Relaxed structures: Ti4C3N

In Ti4C3N, every Ti atom was replaced by V, Zr or Hf. Each began in the structure of Ti4C3N, and the atoms and the lattice relaxed within its symmetry.

Hf4C3N (Pm-3m), relaxed in PBEsol (GPAW):
{"group": "Pm-3m", "cell": {"a": 4.59}, "sites": [["C", "3c", 0, 0.5, 0.5], ["Hf", "1b", 0.5, 0.5, 0.5], ["Hf", "3d", 0, 0, 0.5], ["N", "1a", 0, 0, 0]]}

V4C3N (Pm-3m), held on the lattice of Ti4C3N, spin-polarized, relaxed in PBEsol (GPAW):
{"group": "Pm-3m", "cell": {"a": 4.275}, "sites": [["C", "3c", 0, 0.5, 0.5], ["N", "1a", 0, 0, 0], ["V", "1b", 0.5, 0.5, 0.5], ["V", "3d", 0, 0, 0.5]]}
